Relaxed structures: In2GaAl3N6

Films of In2GaAl3N6 with (10-10) faces were cut to different thicknesses. Each has the bulk's composition, and bare surfaces. Indices refer to the conventional cell of the ordered crystal (P31m). On the hexagonal axes of the simpler crystal in which Ga and In aren't told apart, (10-10) is of the type {11-20}. The in-plane lattice was held at the bulk's, and all atoms relaxed.

The (10-10) surface of In2GaAl3N6 (P31m), 4.9 Å film, relaxed in PBE (Quantum ESPRESSO):
12
Lattice="5.6891 0 0 0 5.3618 0 0 0 16.2852" pbc="T T F"
N 2.026 1.879 6.499
In 0.113 2.745 6.512
N 0.018 4.831 6.592
Al 1.72 0.11 6.787
N 4.627 1.894 8.143
Ga 2.839 2.629 8.143
N 2.846 4.677 8.143
Al 4.693 5.342 8.143
Al 1.72 0.11 9.499
N 0.018 4.831 9.693
N 2.026 1.879 9.786
In 0.113 2.745 9.773

The (10-10) surface of In2GaAl3N6 (P31m), 9.9 Å film, relaxed in PBE (Quantum ESPRESSO):
24
Lattice="5.6891 0 0 0 5.3618 0 0 0 21.2129" pbc="T T F"
N 2.025 1.866 6.45
In 0.125 2.735 6.485
N 0.053 4.802 6.699
Al 1.725 0.131 6.902
Ga 2.842 2.67 8.024
N 4.612 1.9 8.06
Al 4.688 5.361 8.148
N 2.854 4.689 8.194
N 1.968 1.913 9.629
Al 1.898 0.017 9.796
In 5.666 2.693 9.772
N 5.678 4.896 9.809
Al 4.743 0.017 11.416
In 2.822 2.693 11.441
N 2.833 4.896 11.404
N 4.813 1.913 11.584
N 0.009 4.689 13.019
Al 1.844 5.361 13.065
N 1.767 1.9 13.153
Ga 5.686 2.67 13.189
Al 4.569 0.131 14.311
N 2.898 4.802 14.514
In 2.97 2.735 14.728
N 4.87 1.866 14.763

The (10-10) surface of In2GaAl3N6 (P31m), 14.8 Å film, relaxed in PBE (Quantum ESPRESSO):
36
Lattice="5.6891 0 0 0 5.3618 0 0 0 26.1407" pbc="T T F"
N 2.035 1.85 6.437
In 0.135 2.72 6.473
N 0.066 4.782 6.732
Al 1.733 0.123 6.925
N 4.616 1.889 8.044
Ga 2.849 2.661 8.01
N 2.861 4.679 8.221
Al 4.696 5.352 8.173
N 1.969 1.902 9.604
In 5.675 2.7 9.738
Al 1.898 0.015 9.824
N 5.678 4.897 9.847
In 2.824 2.702 11.399
Al 4.748 0.032 11.478
N 4.801 1.927 11.529
N 2.837 4.901 11.455
Al 1.843 0.033 13.07
N 1.749 1.926 13.07
Ga 5.673 2.707 13.07
N 5.678 4.722 13.07
N 4.801 1.927 14.612
Al 4.748 0.032 14.663
In 2.824 2.702 14.742
N 2.837 4.901 14.686
Al 1.898 0.015 16.317
N 5.678 4.897 16.294
In 5.675 2.7 16.403
N 1.969 1.902 16.536
N 2.861 4.679 17.919
Al 4.696 5.352 17.968
N 4.616 1.889 18.097
Ga 2.849 2.661 18.13
Al 1.733 0.123 19.216
N 0.066 4.782 19.409
N 2.035 1.85 19.704
In 0.135 2.72 19.667
